Computed properties of YFe3GaBi (P-6m2)

YFe3GaBi was built from YRu3GaBi (P-6m2; itself made from LaRu3Si2 by substitution) by replacing Ru by Fe.

How was it computed?
PBEsol: plane-wave DFT (VASP), gave the structure
SevenNet-l3i5: machine-learned potential, relaxed for itself
r2SCAN: meta-GGA DFT (VASP), at the PBEsol geometry

Computing times, on virtual CPUs of a shared server
Method | k-points | One run
PBEsol (VASP) | 8×8×10 | 3.9 min on 2 CPUs
r2SCAN (VASP) | 8×8×10 | 4.8 min on 4 CPUs
SevenNet-l3i5 | n/a | under 1 s on 1 CPU
One run is the wall time to compute the 6-atom cell from scratch, at fixed geometry with those k-points, plus any analysis of its bands, orbitals and charges, which differs between methods.

The density of states is a broadened average over interpolated bands, and can be 20% or more from the value at the Fermi level itself. Bulk YFe3GaBi was computed with parallel spins. At its relaxed geometry under PBEsol, the lower of two antiparallel starts ends about 60 meV per magnetic atom lower, so the moment, gap and stability given are not the ground state's.

Where are the atoms?
The crystal is hexagonal (P-6m2). Its primitive cell in POSCAR format:
YFe3GaBi
1.0
5.3804 0 0
-2.6902 4.6596 0
0 0 4.065
Ga Y Fe Bi
1 1 3 1
Direct
0.3333 0.6667 0
0.6667 0.3333 0
0.6322 0.8161 0.5
0.1839 0.8161 0.5
0.1839 0.3678 0.5
0 0 0

What does the calculation predict?
Property | PBEsol | SevenNet-l3i5 | r2SCAN
Formation energy (eV/atom) | −0.034 | −0.014 | n/a
Spin moment per atom (μB) | 0.90 | n/a | 1.13
Volume per atom (Å³) | 16.99 | 19.02 | n/a
Bulk modulus (GPa) | n/a | 81 | n/a
Density of states at E_F (states/eV per atom) | 0.93 | n/a | 0.45

It has no band gap in PBEsol, and the states at the Fermi level are mainly Fe d.

What is known of its stability?
At 0 K, SevenNet-l3i5 finds it unstable, with imaginary vibration in a supercell of 48 atoms (down to 37i cm⁻¹).